Relaxed structures from a DFT study of K on C's site in SiC (F-43m)

They can include metastable forms, forms that only their symmetry keeps from distorting, and reference structures, such as a clean host or a free molecule. Many lattices were held, and may come from another functional.

A supercell with the defect (31 C, 1 K and 32 Si atoms, charge +3), relaxed in r2SCAN:
64
Lattice="0 8.7081 0 -8.7081 0 0 0 0 8.7081" pbc="T T T"
Si -4.338 0.002 0.003
Si -2.192 2.175 0.003
Si -8.705 4.37 0.003
Si -6.533 6.516 0.003
K -7.619 1.089 1.089
C -3.265 1.089 1.089
C -5.426 3.282 1.109
C -1.104 3.282 1.07
C -7.619 5.443 1.089
C -3.265 5.443 1.089
C -5.426 7.604 1.07
C -1.104 7.604 1.109
Si -2.192 0.002 2.176
Si -4.338 2.175 2.176
Si -6.533 4.37 2.176
Si -2.208 4.386 2.196
Si -8.705 6.516 2.176
Si -4.321 6.499 2.196
Si -0.413 2.59 2.591
Si -6.117 8.295 2.591
C -5.426 1.108 3.283
C -1.104 1.069 3.283
C -7.6 3.282 3.283
C -3.276 3.266 3.267
C -5.442 5.432 3.267
C -1.088 5.454 3.267
C -7.638 7.604 3.283
C -3.254 7.62 3.267
Si -8.705 0.002 4.37
Si -6.533 2.175 4.37
Si -2.208 2.196 4.387
Si -4.352 4.355 4.356
Si -0.018 4.386 4.387
Si -6.512 6.499 4.387
Si -2.177 6.53 4.356
Si -4.321 8.69 4.387
C -7.619 1.089 5.443
C -3.265 1.089 5.443
C -5.442 3.266 5.433
C -7.619 5.443 5.443
C -3.265 5.443 5.443
C -1.088 7.62 5.433
C -1.088 3.266 5.454
C -5.442 7.62 5.454
Si -6.533 0.002 6.516
Si -8.705 2.175 6.516
Si -4.321 2.196 6.5
Si -6.512 4.386 6.5
Si -2.177 4.355 6.531
Si -4.352 6.53 6.531
Si -0.018 6.499 6.5
Si -2.208 8.69 6.5
C -5.426 1.069 7.604
C -1.104 1.108 7.604
C -7.638 3.282 7.604
C -3.254 3.266 7.62
C -1.088 5.432 7.62
C -5.442 5.454 7.62
C -7.6 7.604 7.604
C -3.276 7.62 7.62
Si -6.117 2.591 8.295
Si -0.413 8.295 8.296
Si -4.321 4.386 8.69
Si -2.208 6.499 8.69

A supercell with the defect (107 C, 1 K and 108 Si atoms, charge +3), relaxed in r2SCAN:
216
Lattice="0 13.0622 0 -13.0622 0 0 0 0 13.0622" pbc="T T T"
Si -8.676 0 0
Si -2.209 2.177 0
Si 0 4.386 0
Si -10.885 10.853 0
K -11.974 1.088 1.089
C -7.613 1.088 1.089
C -3.272 1.088 1.089
C -9.777 3.286 1.106
C -5.443 3.269 1.089
C -1.109 3.286 1.071
C -11.974 5.449 1.089
C -7.602 5.46 1.097
C -3.283 5.46 1.081
C -9.794 7.62 1.089
C -5.443 7.62 1.089
C -1.092 7.62 1.089
C -11.974 9.79 1.089
C -7.602 9.779 1.081
C -3.283 9.779 1.097
C -9.777 11.953 1.071
C -5.443 11.97 1.089
C -1.109 11.953 1.106
Si -2.209 0 2.177
Si -8.676 2.177 2.177
Si -4.368 2.181 2.181
Si -10.885 4.386 2.177
Si -6.523 4.358 2.183
Si -2.232 4.409 2.193
Si -8.704 6.539 2.183
Si -4.365 6.542 2.183
Si -0.003 6.545 2.181
Si -10.881 8.694 2.181
Si -6.52 8.698 2.183
Si -2.181 8.7 2.183
Si -8.653 10.831 2.193
Si -4.362 10.881 2.183
Si 0 10.853 2.177
Si -6.517 13.059 2.181
Si -0.417 2.594 2.594
Si -10.468 12.646 2.594
C -9.777 1.106 3.286
C -5.443 1.088 3.269
C -1.109 1.071 3.286
C -11.956 3.286 3.286
C -7.618 3.266 3.266
C -3.282 3.271 3.271
C -9.796 5.444 3.266
C -5.444 5.447 3.269
C -1.094 5.459 3.271
C -11.974 7.62 3.269
C -7.616 7.618 3.269
C -3.27 7.621 3.269
C -9.791 9.78 3.271
C -5.441 9.792 3.269
C -1.089 9.795 3.266
C -11.991 11.953 3.286
C -7.603 11.968 3.271
C -3.267 11.973 3.266
Si 0 0 4.386
Si -10.885 2.177 4.386
Si -6.523 2.183 4.358
Si -2.232 2.193 4.409
Si -8.706 4.356 4.356
Si -4.368 4.367 4.366
Si -0.016 4.409 4.409
Si -10.88 6.539 4.358
Si -6.53 6.532 4.36
Si -2.189 6.545 4.366
Si -8.696 8.694 4.366
Si -4.355 8.707 4.36
Si -0.005 8.7 4.358
Si -10.869 10.831 4.409
Si -6.517 10.873 4.366
Si -2.179 10.883 4.356
Si -8.653 13.046 4.409
Si -4.362 13.057 4.358
C -11.974 1.088 5.449
C -9.796 3.266 5.444
C -5.444 3.268 5.447
C -7.62 5.442 5.442
C -3.269 5.446 5.446
C -9.794 7.618 5.447
C -5.443 7.62 5.444
C -1.092 7.621 5.447
C -7.617 9.793 5.446
C -3.265 9.797 5.442
C -5.441 11.971 5.447
C -1.089 11.973 5.444
C -7.602 1.096 5.46
C -3.283 1.08 5.46
C -1.094 3.271 5.459
C -11.966 5.46 5.46
C -11.982 9.779 5.46
C -9.791 11.968 5.459
Si -8.704 2.183 6.539
Si -4.365 2.183 6.542
Si -0.003 2.181 6.545
Si -10.88 4.358 6.539
Si -6.53 4.36 6.532
Si -2.189 4.367 6.545
Si -8.702 6.532 6.532
Si -4.358 6.535 6.535
Si -0.005 6.542 6.542
Si -10.879 8.698 6.542
Si -6.527 8.704 6.535
Si -2.183 8.707 6.532
Si -8.696 10.873 6.545
Si -4.355 10.879 6.532
Si -0.005 10.881 6.539
Si -10.881 13.059 6.545
Si -6.52 13.057 6.542
Si -2.181 13.057 6.539
C -9.794 1.088 7.62
C -5.443 1.088 7.62
C -1.092 1.088 7.62
C -11.974 3.269 7.62
C -7.616 3.268 7.618
C -3.27 3.268 7.621
C -9.794 5.447 7.618
C -5.443 5.444 7.62
C -1.092 5.447 7.621
C -11.974 7.62 7.62
C -7.618 7.62 7.62
C -3.267 7.62 7.62
C -9.794 9.792 7.621
C -5.443 9.795 7.62
C -1.092 9.792 7.618
C -11.974 11.97 7.62
C -7.616 11.971 7.621
C -3.27 11.971 7.618
Si -10.881 2.181 8.694
Si -6.52 2.183 8.697
Si -2.181 2.183 8.7
Si -8.696 4.367 8.694
Si -4.355 4.36 8.707
Si -0.005 4.358 8.7
Si -10.879 6.542 8.697
Si -6.527 6.535 8.704
Si -2.183 6.532 8.707
Si -8.702 8.707 8.707
Si -4.358 8.704 8.704
Si -0.005 8.698 8.697
Si -10.88 10.881 8.7
Si -6.53 10.879 8.707
Si -2.189 10.873 8.694
Si -8.704 13.057 8.7
Si -4.365 13.057 8.697
Si -0.003 13.059 8.694
C -11.974 1.088 9.79
C -7.602 1.08 9.78
C -3.283 1.096 9.78
C -9.791 3.271 9.78
C -5.441 3.268 9.793
C -1.089 3.266 9.795
C -7.617 5.446 9.794
C -3.265 5.442 9.797
C -11.982 5.46 9.78
C -9.794 7.621 9.793
C -5.443 7.62 9.795
C -1.092 7.618 9.793
C -11.966 9.779 9.78
C -7.62 9.797 9.797
C -3.269 9.793 9.794
C -9.796 11.973 9.795
C -5.444 11.971 9.793
C -1.094 11.968 9.78
Si -8.653 2.193 10.83
Si -10.869 4.409 10.83
Si -0.016 10.831 10.83
Si -2.232 13.046 10.83
Si -10.885 0 10.853
Si -4.362 2.183 10.881
Si 0 2.177 10.853
Si -6.517 4.367 10.873
Si -2.179 4.356 10.883
Si -8.696 6.545 10.873
Si -4.355 6.532 10.879
Si -0.005 6.539 10.881
Si -10.88 8.7 10.881
Si -6.53 8.707 10.879
Si -2.189 8.694 10.873
Si -8.706 10.883 10.883
Si -4.368 10.873 10.873
Si -6.523 13.057 10.881
C -9.777 1.071 11.954
C -5.443 1.088 11.971
C -1.109 1.106 11.954
C -11.991 3.286 11.954
C -7.603 3.271 11.968
C -3.267 3.266 11.973
C -5.441 5.447 11.971
C -1.089 5.444 11.973
C -9.791 5.459 11.968
C -11.974 7.62 11.971
C -7.616 7.621 11.971
C -3.27 7.618 11.971
C -9.796 9.795 11.973
C -5.444 9.792 11.971
C -1.094 9.78 11.968
C -11.956 11.953 11.954
C -7.618 11.973 11.973
C -3.282 11.968 11.968
Si -10.468 2.594 12.645
Si -0.417 12.646 12.645
Si -8.653 4.409 13.046
Si -2.232 10.831 13.046
Si -6.517 2.181 13.059
Si -4.362 4.358 13.057
Si -10.881 6.545 13.059
Si -6.52 6.542 13.057
Si -2.181 6.539 13.057
Si -8.704 8.7 13.057
Si -4.365 8.698 13.057
Si -0.003 8.694 13.059
Si -6.523 10.881 13.057
Si -4.368 13.059 13.059

A supercell with the defect (31 C, 1 K and 32 Si atoms, charge +3), relaxed in HSE06 with r2SCAN's correction to the forces for the k-mesh:
64
Lattice="0 8.6873 0 -8.6873 0 0 0 0 8.6873" pbc="T T T"
Si -4.327 0.003 0.001
Si -2.188 2.172 0.001
Si -8.686 4.361 0.001
Si -6.517 6.5 0.001
K -7.606 1.082 1.091
C -3.259 1.085 1.088
C -5.415 3.274 1.106
C -1.105 3.274 1.069
C -7.603 5.429 1.088
C -3.26 5.429 1.088
C -5.414 7.584 1.069
C -1.105 7.584 1.105
Si -2.188 0.003 2.17
Si -4.327 2.172 2.17
Si -6.517 4.361 2.17
Si -2.205 4.378 2.189
Si -8.686 6.501 2.17
Si -4.31 6.484 2.189
Si -0.408 2.582 2.58
Si -6.106 8.281 2.58
C -5.414 1.104 3.277
C -1.105 1.068 3.277
C -7.585 3.274 3.277
C -3.267 3.257 3.26
C -5.431 5.421 3.26
C -1.088 5.437 3.26
C -7.621 7.584 3.277
C -3.251 7.601 3.26
Si -4.343 4.346 4.345
Si -2.173 6.516 4.345
Si -8.686 0.003 4.36
Si -6.517 2.172 4.36
Si -2.205 2.19 4.377
Si -0.017 4.378 4.377
Si -6.498 6.483 4.377
Si -4.31 8.671 4.377
C -7.603 1.085 5.431
C -3.26 1.086 5.432
C -5.431 3.258 5.423
C -1.088 3.257 5.439
C -7.603 5.429 5.432
C -3.259 5.429 5.431
C -5.431 7.6 5.439
C -1.088 7.601 5.423
Si -6.517 0.003 6.499
Si -8.686 2.172 6.499
Si -4.311 2.191 6.483
Si -2.173 4.346 6.515
Si -6.498 4.378 6.482
Si -4.343 6.516 6.515
Si -0.017 6.484 6.482
Si -2.205 8.671 6.482
C -5.415 1.067 7.587
C -1.105 1.104 7.586
C -7.621 3.274 7.587
C -3.251 3.258 7.603
C -5.431 5.437 7.603
C -1.088 5.421 7.603
C -7.585 7.584 7.586
C -3.267 7.6 7.603
Si -6.109 2.579 8.281
Si -0.408 8.281 8.278
Si -4.311 4.378 8.67
Si -2.205 6.483 8.67

A supercell with the defect (31 C, 1 K and 32 Si atoms, charge +3), relaxed in PBEsol with r2SCAN's correction to the forces for the k-mesh:
64
Lattice="0 8.7165 0 -8.7165 0 0 0 0 8.7165" pbc="T T T"
Si -4.34 0.002 0.001
Si -2.195 2.179 0.001
Si -8.714 4.376 0.001
Si -6.538 6.521 0.001
K -7.628 1.089 1.09
C -3.27 1.089 1.09
C -5.431 3.286 1.112
C -1.109 3.286 1.069
C -7.628 5.447 1.09
C -3.27 5.447 1.09
C -5.431 7.608 1.069
C -1.109 7.608 1.112
Si -2.195 0.002 2.177
Si -4.34 2.179 2.177
Si -6.538 4.376 2.177
Si -2.211 4.392 2.196
Si -8.714 6.521 2.177
Si -4.325 6.506 2.196
Si -0.41 2.591 2.59
Si -6.125 8.306 2.59
C -5.431 1.11 3.288
C -1.109 1.067 3.288
C -7.606 3.286 3.288
C -3.278 3.268 3.27
C -5.448 5.439 3.27
C -1.091 5.455 3.27
C -7.65 7.608 3.288
C -3.262 7.626 3.27
Si -8.714 0.002 4.374
Si -6.538 2.179 4.374
Si -2.211 2.198 4.39
Si -4.356 4.361 4.359
Si -0.017 4.392 4.39
Si -6.519 6.506 4.39
Si -2.18 6.537 4.359
Si -4.325 8.7 4.39
C -7.628 1.089 5.449
C -3.27 1.089 5.449
C -5.448 3.268 5.441
C -7.628 5.447 5.449
C -3.27 5.447 5.449
C -1.091 7.626 5.441
C -1.091 3.268 5.457
C -5.448 7.626 5.457
Si -6.538 0.002 6.519
Si -8.714 2.179 6.519
Si -4.325 2.198 6.504
Si -6.519 4.392 6.504
Si -2.18 4.361 6.535
Si -4.356 6.537 6.535
Si -0.017 6.506 6.504
Si -2.211 8.7 6.504
C -5.431 1.067 7.61
C -1.109 1.11 7.61
C -7.65 3.286 7.61
C -3.262 3.268 7.627
C -1.091 5.439 7.627
C -5.448 5.455 7.627
C -7.606 7.608 7.61
C -3.278 7.626 7.627
Si -6.125 2.591 8.304
Si -0.41 8.306 8.304
Si -4.325 4.392 8.698
Si -2.211 6.506 8.698
